Computed properties of AgCuZnSiTe2Se2 (P1)

This crystal was derived from AgCuZnSnSe4 (I-4) by replacing Sn by Si, then replacing 50% of the Se by Te in an ordered pattern.

How was it computed?
We optimised the atoms and lattice with plane-wave HSE06 in our DFT code. For comparison we relaxed it with r2SCAN (our DFT code) and the machine-learned potential PET-OMat-S.

Computing times, on virtual CPUs of a shared AMD EPYC server
Method | k-points | One run
HSE06 (our DFT code) | 3×3×3 | 2.3 min on 1 CPU
r2SCAN (our DFT code) | 7×7×7 | 3.9 min on 2 CPUs
r2SCAN+D4 (our DFT code) | 7×7×7 | 2.7 min on 2 CPUs
TASK (VASP) | 7×7×7 | not given
HISS (our DFT code) | 3×3×3 | 2.5 min on 1 CPU
PET-OMat-S | n/a | under 1 s on 1 CPU
One run is the wall time to compute the 8-atom cell from scratch, at fixed geometry with those k-points, plus any analysis of its bands, orbitals and charges, which differs between methods. Semilocal runs correct the energies, forces and stresses of HSE06 (our DFT code) and HISS (our DFT code) for a coarse k-mesh, and a single run's time leaves them out.

Spin-orbit coupling is left out of the properties listed below, though the crystal holds Te. The HSE06 k-mesh is coarse, which can put its gap about 0.05 eV off.

Where are the atoms?
The crystal is triclinic (P1). Its primitive cell in POSCAR format:
AgCuZnSiTe2Se2
1.0
-2.9068 3.0061 5.8456
3.0105 -2.9265 5.8577
2.9056 2.9252 -5.8059
Cu Zn Te Se Ag Si
1 1 2 2 1 1
Direct
0.2665 0.7485 0.5154
0.503 0.4761 0.9785
0.1137 0.5985 0.9739
0.8637 0.8813 0.4835
0.4107 0.385 0.5189
0.6087 0.1315 0.0166
0.0038 0.0303 0.035
0.7298 0.2487 0.4782

What does the calculation predict?
Band gap (eV): HSE06 gives 1.64, r2SCAN gives 0.96
Formation energy (eV/atom): HSE06 gives −0.390, r2SCAN gives −0.324, PET-OMat-S gives −0.263
Volume per atom (Å³): HSE06 gives 25.66, r2SCAN gives 25.30, PET-OMat-S gives 26.05
Bulk modulus (GPa): PET-OMat-S gives 49
Harmonic-mean electron mass (m_e): r2SCAN gives 0.122

In HSE06 the gap is direct. The hybrid HISS in our DFT code disagrees on the band gap, giving 2.15 eV. PBEsol in our DFT code disagrees on the band gap, giving 0.52 eV.

What is known of its stability?
At 0 K, HSE06 finds no imaginary vibration at the zone centre. Its HSE06 energy of mixing from AgCuZnSiSe4 and AgCuZnSiTe4 in the I-4 structure is +12 meV/atom.